Relaxed structures: La2Sn

In La2Sn, a fraction x of the La atoms was replaced by Ca. Every composition used one cell of 6 atoms with 4 of these sites, and the atoms and the lattice relaxed.

Ca2Sn (P63/mmc), unstable to distortion according to a learned potential, relaxed in PBE:
{"group": "P6_3/mmc", "cell": {"a": 5.41, "c": 7.189}, "sites": [["Ca", "2a", 0, 0, 0], ["Ca", "2d", "1/3", "2/3", 0.75], ["Sn", "2c", "1/3", "2/3", 0.25]]}
